Relaxed structures: GeSi4

One point defect at a time was put into GeSi4: Ge vacancy; Si interstitial; O interstitial. The perfect cell has 30 atoms. Its lattice was held, and the atoms relaxed.

A neutral Ge vacancy in GeSi4 (C2), 30-atom cell, relaxed in PBEsol:
29
Lattice="-6.1213 0 -6.1206 6.1216 0 -6.1208 0.0001 -8.2127 -6.1207" pbc="T T T"
Si 1.355 -7.638 -14.358
Si -0.534 -3.594 -14.095
Si -2.427 -7.66 -13.592
Si 0.495 -4.936 -12.405
Ge -1.611 -6.255 -11.744
Si 2.288 -7.601 -11.355
Si -3.59 -4.942 -10.998
Si 2.422 -2.145 -10.931
Si 0.623 -3.581 -10.44
Si -5.406 -6.335 -10.232
Si -1.221 -7.648 -9.763
Si 4.903 -4.985 -9.765
Si -1.214 -2.237 -9.771
Si 2.951 -6.332 -9.345
Si -3.069 -3.575 -9.139
Si 3.078 -0.794 -9.119
Si 1.103 -4.967 -8.576
Si -4.893 -2.168 -8.648
Si -0.561 -0.814 -7.983
Si -0.836 -6.257 -7.848
Si 3.746 -2.236 -7.361
Si -2.908 -4.972 -7.211
Ge 1.831 -3.573 -6.739
Ge -4.292 -0.799 -6.738
Si -0.048 -2.176 -6.13
Si -0.009 -7.606 -6.033
Ge -1.893 -3.586 -5.493
Ge 4.237 -0.81 -5.49
Si 0.596 -0.78 -4.329

A neutral Si interstitial in GeSi4 (C2), 30-atom cell, relaxed in PBEsol:
31
Lattice="-6.1213 0 -6.1206 6.1216 0 -6.1208 0.0001 -8.2127 -6.1207" pbc="T T T"
Si 1.228 -7.702 -14.736
Si -0.594 -3.567 -14.1
Si -2.463 -7.636 -13.519
Ge 1.951 -6.357 -12.912
Si 0.118 -4.959 -12.29
Ge -1.831 -6.338 -11.606
Si -1.797 -3.649 -11.536
Si 2.417 -7.661 -10.964
Si -3.796 -4.955 -10.964
Si 2.419 -2.189 -11.012
Si -5.594 -6.341 -10.375
Si 0.609 -3.56 -10.405
Si 4.881 -4.935 -9.774
Si -1.216 -7.709 -9.74
Si -1.18 -2.125 -9.674
Si 3.055 -6.272 -9.195
Si -3.06 -3.544 -9.175
Si 3.039 -0.821 -9.23
Si 1.201 -4.97 -8.631
Si -4.905 -2.194 -8.596
Si -0.605 -6.295 -7.982
Si -0.594 -0.733 -7.876
Si -2.38 -4.908 -7.4
Si 3.675 -2.182 -7.402
Ge 1.757 -3.554 -6.772
Ge -4.291 -0.813 -6.745
Si 0.008 -7.61 -6.146
Si -0.032 -2.117 -6.089
Ge -1.843 -3.552 -5.51
Ge 4.291 -0.78 -5.497
Si 0.608 -0.813 -4.264

A neutral O interstitial in GeSi4 (C2), 30-atom cell, relaxed in PBEsol:
31
Lattice="-6.1213 0 -6.1206 6.1216 0 -6.1208 0.0001 -8.2127 -6.1207" pbc="T T T"
Si 1.246 -7.732 -14.761
Si -2.491 -7.686 -13.493
Ge 1.853 -6.384 -12.914
Si -0.105 -5.092 -12.588
Ge -1.882 -6.343 -11.636
O 0.322 -3.903 -11.564
Si 2.434 -7.713 -11.004
Si -3.671 -4.909 -10.979
Si 2.554 -2.09 -10.897
Si -5.483 -6.302 -10.414
Si 0.732 -3.303 -10.1
Si 4.862 -5.006 -9.916
Si -1.147 -7.634 -9.754
Si -1.228 -2.133 -9.633
Si 3.05 -6.325 -9.207
Si -3.05 -3.558 -9.184
Si 3.176 -0.762 -9.12
Si -4.919 -2.271 -8.581
Si 1.267 -4.94 -8.53
Si 5.441 -3.62 -8.164
Si -0.581 -6.256 -7.949
Si -0.611 -0.754 -7.883
Si -2.457 -4.944 -7.41
Si 3.741 -2.203 -7.35
Ge 1.862 -3.527 -6.705
Ge -4.311 -0.88 -6.719
Si 0.022 -7.622 -6.129
Si -0.002 -2.149 -6.097
Ge -1.863 -3.565 -5.574
Ge 4.343 -0.838 -5.462
Si 0.622 -0.847 -4.244
